Relaxed structures: CaF2

Films of CaF2 with (001) faces were cut to different thicknesses. Each has the bulk's composition, and bare surfaces. The in-plane lattice was held at the bulk's, and all atoms relaxed.

The (001) surface of CaF2 (Pnma), 3.5 Å film, relaxed in PBEsol (Quantum ESPRESSO):
6
Lattice="5.9019 0 0 0 3.5612 0 0 0 15.2756" pbc="T T F"
F 0.514 0.89 6.656
F 3.465 2.671 6.656
Ca 4.426 0.89 7.638
Ca 1.475 2.671 7.638
F 2.437 0.89 8.62
F 5.388 2.671 8.62

The (001) surface of CaF2 (Pnma), 7.0 Å film, relaxed in PBEsol (Quantum ESPRESSO):
12
Lattice="5.9019 0 0 0 3.5612 0 0 0 18.7564" pbc="T T F"
F 0.264 0.89 6.435
F 3.636 2.671 6.904
Ca 1.435 2.671 7.093
Ca 4.454 0.89 8.09
F 2.136 0.89 8.346
F 5.781 2.671 8.629
F 2.83 2.671 10.127
F 5.087 0.89 10.41
Ca 1.503 0.89 10.667
Ca 4.386 2.671 11.663
F 0.685 2.671 11.852
F 3.215 0.89 12.322

The (001) surface of CaF2 (Pnma), 10.4 Å film, relaxed in PBEsol (Quantum ESPRESSO):
18
Lattice="5.9019 0 0 0 3.5612 0 0 0 22.2371" pbc="T T F"
F 0.272 0.89 6.442
Ca 1.478 2.671 7.041
F 3.713 2.671 6.959
Ca 4.486 0.89 8.179
F 2.177 0.89 8.254
F 0.022 2.671 8.699
F 2.96 2.671 10.024
Ca 1.504 0.89 10.465
F 5.08 0.89 10.483
F 0.822 2.671 11.754
Ca 4.398 2.671 11.772
F 2.942 0.89 12.213
F 5.88 0.89 13.538
F 3.725 2.671 13.983
Ca 1.416 2.671 14.058
Ca 4.424 0.89 15.196
F 2.189 0.89 15.278
F 5.629 2.671 15.796

The (001) surface of CaF2 (Pnma), 13.9 Å film, relaxed in PBEsol (Quantum ESPRESSO):
24
Lattice="5.9019 0 0 0 3.5612 0 0 0 25.7179" pbc="T T F"
F 0.262 0.89 6.45
Ca 1.471 2.671 7.04
F 3.71 2.671 6.976
F 2.173 0.89 8.248
Ca 4.474 0.89 8.202
F 0.031 2.671 8.715
F 2.939 2.671 10.054
Ca 1.465 0.89 10.435
F 5.013 0.89 10.498
F 0.774 2.671 11.674
Ca 4.376 2.671 11.829
F 2.82 0.89 12.278
F 5.771 0.89 13.439
Ca 1.425 2.671 13.889
F 3.724 2.671 14.044
F 2.062 0.89 15.22
Ca 4.416 0.89 15.283
F 5.89 2.671 15.664
F 2.982 2.671 17.003
Ca 1.523 0.89 17.516
F 5.124 0.89 17.47
F 0.759 2.671 18.742
Ca 4.422 2.671 18.678
F 3.213 0.89 19.268
